Relaxed structures: Pb2Cd2S3Te

A uniaxial stress strained Pb2Cd2S3Te along [010]. Positive strain is tensile. Indices refer to the conventional cell of the ordered crystal (Pm). The atoms and the rest of the lattice relaxed, so that the only stress is the imposed one.

Pb2Cd2S3Te (Pm), relaxed in optB88-vdW (VASP):
{"group": "Pm", "cell": {"a": 7.297, "b": 4.321, "c": 7.709, "beta": 91.33}, "sites": [["Cd", "1a", 0.8884, 0, 0.9559], ["Cd", "1b", 0.609, 0.5, 0.5096], ["Pb", "1a", 0.0909, 0, 0.5544], ["Pb", "1b", 0.4267, 0.5, 0.0586], ["S", "1a", 0.2329, 0, 0.9111], ["S", "1b", 0.2712, 0.5, 0.4144], ["S", "1b", 0.7488, 0.5, 0.8118], ["Te", "1a", 0.7321, 0, 0.2921]]}

Pb2Cd2S3Te (Pm), relaxed in vdW-DF3-opt1 (Quantum ESPRESSO):
{"group": "Pm", "cell": {"a": 7.209, "b": 4.268, "c": 7.643, "beta": 91.24}, "sites": [["Cd", "1a", 0.8881, 0, 0.9541], ["Cd", "1b", 0.6096, 0.5, 0.5095], ["Pb", "1a", 0.0897, 0, 0.5553], ["Pb", "1b", 0.4272, 0.5, 0.0599], ["S", "1a", 0.2336, 0, 0.9114], ["S", "1b", 0.2709, 0.5, 0.4154], ["S", "1b", 0.7483, 0.5, 0.8112], ["Te", "1a", 0.7326, 0, 0.2912]]}

Pb2Cd2S3Te (Pm), relaxed in HISS (our DFT code):
{"group": "Pm", "cell": {"a": 7.369, "b": 4.276, "c": 7.637, "beta": 92.39}, "sites": [["Cd", "1a", 0.8747, 0, 0.9474], ["Cd", "1b", 0.6244, 0.5, 0.5017], ["Pb", "1a", 0.1068, 0, 0.551], ["Pb", "1b", 0.4144, 0.5, 0.0591], ["S", "1a", 0.216, 0, 0.9221], ["S", "1b", 0.2859, 0.5, 0.4228], ["S", "1b", 0.7375, 0.5, 0.8125], ["Te", "1a", 0.7404, 0, 0.2915]]}

Pb2Cd2S3Te (Pm), relaxed in LDA (CP2K):
{"group": "Pm", "cell": {"a": 7.077, "b": 4.189, "c": 7.596, "beta": 91.25}, "sites": [["Cd", "1a", 0.887, 0, 0.9502], ["Cd", "1b", 0.6128, 0.5, 0.5072], ["Pb", "1a", 0.0911, 0, 0.5556], ["Pb", "1b", 0.4253, 0.5, 0.0612], ["S", "1a", 0.2369, 0, 0.9114], ["S", "1b", 0.2693, 0.5, 0.4161], ["S", "1b", 0.7375, 0.5, 0.8144], ["Te", "1a", 0.7401, 0, 0.2919]]}

Pb2Cd2S3Te (Pm), +1.5% uniaxial strain along [010], relaxed in r2SCAN (our DFT code):
{"group": "Pm", "cell": {"a": 7.344, "b": 4.363, "c": 7.621, "beta": 91.98}, "sites": [["Cd", "1a", 0.877, 0, 0.9488], ["Cd", "1b", 0.6214, 0.5, 0.5028], ["Pb", "1a", 0.1033, 0, 0.5521], ["Pb", "1b", 0.4166, 0.5, 0.0582], ["S", "1a", 0.2207, 0, 0.9201], ["S", "1b", 0.2816, 0.5, 0.422], ["S", "1b", 0.7443, 0.5, 0.8124], ["Te", "1a", 0.7351, 0, 0.2915]]}

Pb2Cd2S3Te (Pm), +1.5% uniaxial strain along [010], relaxed in PBEsol (our DFT code):
{"group": "Pm", "cell": {"a": 7.237, "b": 4.326, "c": 7.529, "beta": 91.97}, "sites": [["Cd", "1a", 0.8816, 0, 0.9499], ["Cd", "1b", 0.6193, 0.5, 0.5053], ["Pb", "1a", 0.0984, 0, 0.5527], ["Pb", "1b", 0.4216, 0.5, 0.0597], ["S", "1a", 0.2252, 0, 0.9162], ["S", "1b", 0.2788, 0.5, 0.4207], ["S", "1b", 0.7466, 0.5, 0.8142], ["Te", "1a", 0.7284, 0, 0.2893]]}

Pb2Cd2S3Te (Pm), +1.5% uniaxial strain along [010], relaxed in r2SCAN+SOC (our DFT code):
{"group": "Pm", "cell": {"a": 7.323, "b": 4.34, "c": 7.664, "beta": 92.01}, "sites": [["Cd", "1a", 0.8751, 0, 0.9472], ["Cd", "1b", 0.6226, 0.5, 0.5022], ["Pb", "1a", 0.1035, 0, 0.5515], ["Pb", "1b", 0.4152, 0.5, 0.0586], ["S", "1a", 0.2204, 0, 0.9221], ["S", "1b", 0.2816, 0.5, 0.4211], ["S", "1b", 0.7404, 0.5, 0.8123], ["Te", "1a", 0.7412, 0, 0.2931]]}

Pb2Cd2S3Te (Pm), +1.5% uniaxial strain along [010], relaxed in HISS (our DFT code):
{"group": "Pm", "cell": {"a": 7.361, "b": 4.341, "c": 7.578, "beta": 92.51}, "sites": [["Cd", "1a", 0.8746, 0, 0.9478], ["Cd", "1b", 0.6252, 0.5, 0.5018], ["Pb", "1a", 0.1083, 0, 0.5496], ["Pb", "1b", 0.4132, 0.5, 0.0583], ["S", "1a", 0.2164, 0, 0.9217], ["S", "1b", 0.2856, 0.5, 0.4236], ["S", "1b", 0.7415, 0.5, 0.8138], ["Te", "1a", 0.7352, 0, 0.2914]]}

Pb2Cd2S3Te (Pm), +1.5% uniaxial strain along [010], relaxed in HSE06 (VASP):
{"group": "Pm", "cell": {"a": 7.409, "b": 4.381, "c": 7.591, "beta": 93.0}, "sites": [["Cd", "1a", 0.876, 0, 0.9489], ["Cd", "1b", 0.6259, 0.5, 0.5025], ["Pb", "1a", 0.1105, 0, 0.5478], ["Pb", "1b", 0.4137, 0.5, 0.0582], ["S", "1a", 0.2164, 0, 0.9195], ["S", "1b", 0.2859, 0.5, 0.4221], ["S", "1b", 0.7392, 0.5, 0.8178], ["Te", "1a", 0.7323, 0, 0.2913]]}

Pb2Cd2S3Te (Pm), +1.5% uniaxial strain along [010], relaxed in LDA (CP2K):
{"group": "Pm", "cell": {"a": 7.056, "b": 4.252, "c": 7.546, "beta": 91.28}, "sites": [["Cd", "1a", 0.8869, 0, 0.9508], ["Cd", "1b", 0.6131, 0.5, 0.5073], ["Pb", "1a", 0.0921, 0, 0.5547], ["Pb", "1b", 0.4245, 0.5, 0.0601], ["S", "1a", 0.238, 0, 0.9115], ["S", "1b", 0.2681, 0.5, 0.4166], ["S", "1b", 0.7423, 0.5, 0.8149], ["Te", "1a", 0.7351, 0, 0.2922]]}

Pb2Cd2S3Te (Pm), +3% uniaxial strain along [010], relaxed in r2SCAN (our DFT code):
{"group": "Pm", "cell": {"a": 7.329, "b": 4.427, "c": 7.564, "beta": 92.07}, "sites": [["Cd", "1a", 0.8769, 0, 0.9493], ["Cd", "1b", 0.6221, 0.5, 0.5031], ["Pb", "1a", 0.1048, 0, 0.5505], ["Pb", "1b", 0.4153, 0.5, 0.0571], ["S", "1a", 0.2213, 0, 0.92], ["S", "1b", 0.2809, 0.5, 0.4226], ["S", "1b", 0.7484, 0.5, 0.8136], ["Te", "1a", 0.7303, 0, 0.2919]]}

Pb2Cd2S3Te (Pm), +3% uniaxial strain along [010], relaxed in PBEsol (our DFT code):
{"group": "Pm", "cell": {"a": 7.223, "b": 4.39, "c": 7.473, "beta": 92.07}, "sites": [["Cd", "1a", 0.8813, 0, 0.9504], ["Cd", "1b", 0.62, 0.5, 0.5054], ["Pb", "1a", 0.1, 0, 0.551], ["Pb", "1b", 0.4203, 0.5, 0.0585], ["S", "1a", 0.2257, 0, 0.9165], ["S", "1b", 0.2782, 0.5, 0.4213], ["S", "1b", 0.7506, 0.5, 0.8154], ["Te", "1a", 0.7238, 0, 0.2897]]}

Pb2Cd2S3Te (Pm), +3% uniaxial strain along [010], relaxed in r2SCAN+SOC (our DFT code):
{"group": "Pm", "cell": {"a": 7.311, "b": 4.404, "c": 7.605, "beta": 92.12}, "sites": [["Cd", "1a", 0.875, 0, 0.9476], ["Cd", "1b", 0.6231, 0.5, 0.5024], ["Pb", "1a", 0.1051, 0, 0.5501], ["Pb", "1b", 0.4142, 0.5, 0.0575], ["S", "1a", 0.221, 0, 0.9218], ["S", "1b", 0.281, 0.5, 0.4216], ["S", "1b", 0.7445, 0.5, 0.8136], ["Te", "1a", 0.7362, 0, 0.2933]]}

Pb2Cd2S3Te (Pm), +3% uniaxial strain along [010], relaxed in HISS (our DFT code):
{"group": "Pm", "cell": {"a": 7.356, "b": 4.406, "c": 7.517, "beta": 92.66}, "sites": [["Cd", "1a", 0.8744, 0, 0.9482], ["Cd", "1b", 0.626, 0.5, 0.5018], ["Pb", "1a", 0.1103, 0, 0.5481], ["Pb", "1b", 0.412, 0.5, 0.0573], ["S", "1a", 0.2164, 0, 0.9215], ["S", "1b", 0.2855, 0.5, 0.4243], ["S", "1b", 0.7451, 0.5, 0.8153], ["Te", "1a", 0.7303, 0, 0.2916]]}

Pb2Cd2S3Te (Pm), +3% uniaxial strain along [010], relaxed in HSE06 (VASP):
{"group": "Pm", "cell": {"a": 7.401, "b": 4.446, "c": 7.533, "beta": 93.16}, "sites": [["Cd", "1a", 0.8755, 0, 0.9492], ["Cd", "1b", 0.6268, 0.5, 0.5024], ["Pb", "1a", 0.1127, 0, 0.5461], ["Pb", "1b", 0.4123, 0.5, 0.0572], ["S", "1a", 0.2163, 0, 0.9195], ["S", "1b", 0.2857, 0.5, 0.4225], ["S", "1b", 0.7425, 0.5, 0.8193], ["Te", "1a", 0.7283, 0, 0.2918]]}

Pb2Cd2S3Te (Pm), +3% uniaxial strain along [010], relaxed in LDA (CP2K):
{"group": "Pm", "cell": {"a": 7.036, "b": 4.315, "c": 7.494, "beta": 91.33}, "sites": [["Cd", "1a", 0.8869, 0, 0.9515], ["Cd", "1b", 0.6135, 0.5, 0.5075], ["Pb", "1a", 0.0933, 0, 0.5534], ["Pb", "1b", 0.4235, 0.5, 0.0589], ["S", "1a", 0.239, 0, 0.9115], ["S", "1b", 0.2669, 0.5, 0.417], ["S", "1b", 0.7469, 0.5, 0.8157], ["Te", "1a", 0.7301, 0, 0.2925]]}

Pb2Cd2S3Te (Pm), +4.5% uniaxial strain along [010], relaxed in r2SCAN (our DFT code):
{"group": "Pm", "cell": {"a": 7.32, "b": 4.492, "c": 7.503, "beta": 92.19}, "sites": [["Cd", "1a", 0.8766, 0, 0.9498], ["Cd", "1b", 0.6227, 0.5, 0.5032], ["Pb", "1a", 0.1066, 0, 0.5486], ["Pb", "1b", 0.4139, 0.5, 0.0558], ["S", "1a", 0.2215, 0, 0.9202], ["S", "1b", 0.2805, 0.5, 0.4229], ["S", "1b", 0.7522, 0.5, 0.8151], ["Te", "1a", 0.726, 0, 0.2925]]}

Pb2Cd2S3Te (Pm), +4.5% uniaxial strain along [010], relaxed in PBEsol (our DFT code):
{"group": "Pm", "cell": {"a": 7.21, "b": 4.454, "c": 7.412, "beta": 92.16}, "sites": [["Cd", "1a", 0.881, 0, 0.9512], ["Cd", "1b", 0.6208, 0.5, 0.5056], ["Pb", "1a", 0.1017, 0, 0.5488], ["Pb", "1b", 0.4189, 0.5, 0.0569], ["S", "1a", 0.226, 0, 0.9166], ["S", "1b", 0.2777, 0.5, 0.4218], ["S", "1b", 0.7546, 0.5, 0.8168], ["Te", "1a", 0.7192, 0, 0.2902]]}

Pb2Cd2S3Te (Pm), +4.5% uniaxial strain along [010], relaxed in optB88-vdW (VASP):
{"group": "Pm", "cell": {"a": 7.235, "b": 4.515, "c": 7.546, "beta": 91.57}, "sites": [["Cd", "1a", 0.8878, 0, 0.9581], ["Cd", "1b", 0.611, 0.5, 0.5107], ["Pb", "1a", 0.0953, 0, 0.5491], ["Pb", "1b", 0.4231, 0.5, 0.0545], ["S", "1a", 0.2351, 0, 0.9116], ["S", "1b", 0.2686, 0.5, 0.4155], ["S", "1b", 0.761, 0.5, 0.815], ["Te", "1a", 0.7182, 0, 0.2935]]}

Pb2Cd2S3Te (Pm), +4.5% uniaxial strain along [010], relaxed in vdW-DF3-opt1 (Quantum ESPRESSO):
{"group": "Pm", "cell": {"a": 7.146, "b": 4.46, "c": 7.478, "beta": 91.35}, "sites": [["Cd", "1a", 0.8877, 0, 0.9563], ["Cd", "1b", 0.6107, 0.5, 0.5107], ["Pb", "1a", 0.0931, 0, 0.5507], ["Pb", "1b", 0.4241, 0.5, 0.0559], ["S", "1a", 0.2365, 0, 0.9119], ["S", "1b", 0.2676, 0.5, 0.4166], ["S", "1b", 0.7624, 0.5, 0.8134], ["Te", "1a", 0.7179, 0, 0.2925]]}

Pb2Cd2S3Te (Pm), +4.5% uniaxial strain along [010], relaxed in r2SCAN+SOC (our DFT code):
{"group": "Pm", "cell": {"a": 7.301, "b": 4.468, "c": 7.544, "beta": 92.25}, "sites": [["Cd", "1a", 0.8748, 0, 0.9482], ["Cd", "1b", 0.6238, 0.5, 0.5026], ["Pb", "1a", 0.107, 0, 0.5484], ["Pb", "1b", 0.4128, 0.5, 0.0564], ["S", "1a", 0.2213, 0, 0.9217], ["S", "1b", 0.2805, 0.5, 0.4219], ["S", "1b", 0.7484, 0.5, 0.8151], ["Te", "1a", 0.7314, 0, 0.2938]]}

Pb2Cd2S3Te (Pm), +4.5% uniaxial strain along [010], relaxed in HISS (our DFT code):
{"group": "Pm", "cell": {"a": 7.353, "b": 4.47, "c": 7.453, "beta": 92.81}, "sites": [["Cd", "1a", 0.8742, 0, 0.9484], ["Cd", "1b", 0.6272, 0.5, 0.5019], ["Pb", "1a", 0.1123, 0, 0.5463], ["Pb", "1b", 0.4105, 0.5, 0.0563], ["S", "1a", 0.2164, 0, 0.921], ["S", "1b", 0.2855, 0.5, 0.4252], ["S", "1b", 0.7483, 0.5, 0.8173], ["Te", "1a", 0.7256, 0, 0.2916]]}

Pb2Cd2S3Te (Pm), +4.5% uniaxial strain along [010], relaxed in HSE06 (VASP):
{"group": "Pm", "cell": {"a": 7.396, "b": 4.51, "c": 7.471, "beta": 93.35}, "sites": [["Cd", "1a", 0.875, 0, 0.9497], ["Cd", "1b", 0.6279, 0.5, 0.5027], ["Pb", "1a", 0.1149, 0, 0.5436], ["Pb", "1b", 0.4105, 0.5, 0.0557], ["S", "1a", 0.2161, 0, 0.9191], ["S", "1b", 0.2859, 0.5, 0.423], ["S", "1b", 0.7451, 0.5, 0.8217], ["Te", "1a", 0.7245, 0, 0.2925]]}

Pb2Cd2S3Te (Pm), +4.5% uniaxial strain along [010], relaxed in LDA (CP2K):
{"group": "Pm", "cell": {"a": 7.018, "b": 4.378, "c": 7.44, "beta": 91.39}, "sites": [["Cd", "1a", 0.8869, 0, 0.9525], ["Cd", "1b", 0.6138, 0.5, 0.5079], ["Pb", "1a", 0.0946, 0, 0.5518], ["Pb", "1b", 0.4225, 0.5, 0.0575], ["S", "1a", 0.24, 0, 0.9114], ["S", "1b", 0.2658, 0.5, 0.4173], ["S", "1b", 0.7514, 0.5, 0.8167], ["Te", "1a", 0.725, 0, 0.2929]]}

Pb2Cd2S3Te (Pm), +4.5% uniaxial strain along [010], other dimensions held, relaxed in r2SCAN (our DFT code):
{"group": "Pm", "cell": {"a": 7.357, "b": 4.492, "c": 7.677, "beta": 91.89}, "sites": [["Cd", "1a", 0.8699, 0, 0.9465], ["Cd", "1b", 0.6278, 0.5, 0.5006], ["Pb", "1a", 0.1123, 0, 0.5496], ["Pb", "1b", 0.408, 0.5, 0.0565], ["S", "1a", 0.2163, 0, 0.9223], ["S", "1b", 0.2857, 0.5, 0.4237], ["S", "1b", 0.7424, 0.5, 0.8139], ["Te", "1a", 0.7377, 0, 0.2949]]}

Pb2Cd2S3Te (Pm), +4.5% uniaxial strain along [010], other dimensions held, relaxed in PBEsol (our DFT code):
{"group": "Pm", "cell": {"a": 7.252, "b": 4.454, "c": 7.582, "beta": 91.9}, "sites": [["Cd", "1a", 0.8747, 0, 0.9471], ["Cd", "1b", 0.6261, 0.5, 0.5028], ["Pb", "1a", 0.1074, 0, 0.5507], ["Pb", "1b", 0.4142, 0.5, 0.0584], ["S", "1a", 0.221, 0, 0.9183], ["S", "1b", 0.283, 0.5, 0.4237], ["S", "1b", 0.7444, 0.5, 0.8156], ["Te", "1a", 0.7292, 0, 0.2914]]}

Pb2Cd2S3Te (Pm), +4.5% uniaxial strain along [010], other dimensions held, relaxed in r2SCAN+SOC (our DFT code):
{"group": "Pm", "cell": {"a": 7.338, "b": 4.468, "c": 7.719, "beta": 91.93}, "sites": [["Cd", "1a", 0.8677, 0, 0.9453], ["Cd", "1b", 0.629, 0.5, 0.5003], ["Pb", "1a", 0.1124, 0, 0.5483], ["Pb", "1b", 0.4059, 0.5, 0.0566], ["S", "1a", 0.2155, 0, 0.9246], ["S", "1b", 0.286, 0.5, 0.422], ["S", "1b", 0.7392, 0.5, 0.8138], ["Te", "1a", 0.7443, 0, 0.2971]]}

Pb2Cd2S3Te (Pm), +4.5% uniaxial strain along [010], other dimensions held, relaxed in HISS (our DFT code):
{"group": "Pm", "cell": {"a": 7.368, "b": 4.47, "c": 7.638, "beta": 92.38}, "sites": [["Cd", "1a", 0.8674, 0, 0.9459], ["Cd", "1b", 0.6306, 0.5, 0.4999], ["Pb", "1a", 0.1171, 0, 0.547], ["Pb", "1b", 0.4046, 0.5, 0.0566], ["S", "1a", 0.2121, 0, 0.9241], ["S", "1b", 0.2891, 0.5, 0.4239], ["S", "1b", 0.7399, 0.5, 0.8149], ["Te", "1a", 0.7392, 0, 0.2958]]}

Pb2Cd2S3Te (Pm), +4.5% uniaxial strain along [010], other dimensions held, relaxed in HSE06 (VASP):
{"group": "Pm", "cell": {"a": 7.419, "b": 4.51, "c": 7.649, "beta": 92.9}, "sites": [["Cd", "1a", 0.868, 0, 0.9472], ["Cd", "1b", 0.6314, 0.5, 0.5008], ["Pb", "1a", 0.1203, 0, 0.5446], ["Pb", "1b", 0.4042, 0.5, 0.0559], ["S", "1a", 0.2115, 0, 0.9216], ["S", "1b", 0.2899, 0.5, 0.4217], ["S", "1b", 0.7367, 0.5, 0.8193], ["Te", "1a", 0.738, 0, 0.297]]}

Pb2Cd2S3Te (Pm), +4.5% uniaxial strain along [010], other dimensions held, relaxed in LDA (CP2K):
{"group": "Pm", "cell": {"a": 7.076, "b": 4.378, "c": 7.596, "beta": 91.27}, "sites": [["Cd", "1a", 0.8791, 0, 0.9476], ["Cd", "1b", 0.6208, 0.5, 0.504], ["Pb", "1a", 0.1011, 0, 0.5527], ["Pb", "1b", 0.4169, 0.5, 0.0585], ["S", "1a", 0.2328, 0, 0.9151], ["S", "1b", 0.2728, 0.5, 0.4201], ["S", "1b", 0.7402, 0.5, 0.816], ["Te", "1a", 0.7363, 0, 0.294]]}
